Computed properties of Pd4NiAuSn2 (Pmmm)

Pd4NiAuSn2 was modelled from Pd4NiCuSn2 (Pmmm; itself made from Pd2CuSn by substitution) by replacing Cu by Au.

We optimised the atoms and lattice with plane-wave r2SCAN in our DFT code, keeping the symmetry. For comparison we relaxed it with the hybrid HSE06 (our DFT code), PBEsol (our DFT code) and the machine-learned potential SevenNet-0.

Computing times, on virtual CPUs of a shared AMD EPYC server
Method | k-points | One run
r2SCAN (our DFT code) | 10×10×5 | 2.1 min on 1 CPU
r2SCAN (VASP) | 10×10×5 | not given
PBEsol (our DFT code) | 10×10×5 | 91 s on 1 CPU
r2SCAN (our DFT code, second run) | 10×10×5 | 2 min on 1 CPU
MS1 (VASP) | 10×10×5 | not given
HSE06 (our DFT code) | 8×8×4 | 1.8 min on 6 CPUs
HISS (our DFT code) | 8×8×4 | 1.7 min on 6 CPUs
SevenNet-0 | n/a | under 1 s on 1 CPU
One run is the wall time to compute the 8-atom cell from scratch, at fixed geometry with those k-points, plus any analysis of its bands, orbitals and charges, which differs between methods.

The properties listed below are for a state with no moment on Ni. HSE06 tends to make a metal's bands too wide and its moments too large, so a GGA is often nearer to measurement. The density of states is a broadened average over interpolated bands, and can be 20% or more from the value at the Fermi level itself.

The crystal is orthorhombic (Pmmm). Its primitive cell in POSCAR format:
Pd4NiAuSn2
1.0
0 0 3.9239
-4.0149 0 0
0 -8.0567 0
Ni Au Pd Sn
1 1 4 2
Direct
0.5 0 0.5
0 0.5 0.5
0.5 0.5 0.7434
0.5 0.5 0.2566
0.5 0 0
0 0.5 0
0 0 0.7554
0 0 0.2446

Property | r2SCAN | HSE06 | PBEsol | SevenNet-0
Formation energy (eV/atom) | −0.333 | −0.476 | −0.393 | −0.366
Volume per atom (Å³) | 15.87 | 15.81 | 15.55 | 16.43
Bulk modulus (GPa) | n/a | n/a | n/a | 140
Density of states at E_F (states/eV per atom) | 0.46 | 0.29 | 0.46 | n/a
Highest phonon at Γ (cm⁻¹) | n/a | n/a | 208 | 163

It has no band gap in r2SCAN. It has none in HSE06 or HISS either.

At 0 K, PBEsol finds no imaginary vibration at the zone centre, though SevenNet-0 finds it unstable, with imaginary vibration in a supercell of 32 atoms (down to 30i cm⁻¹).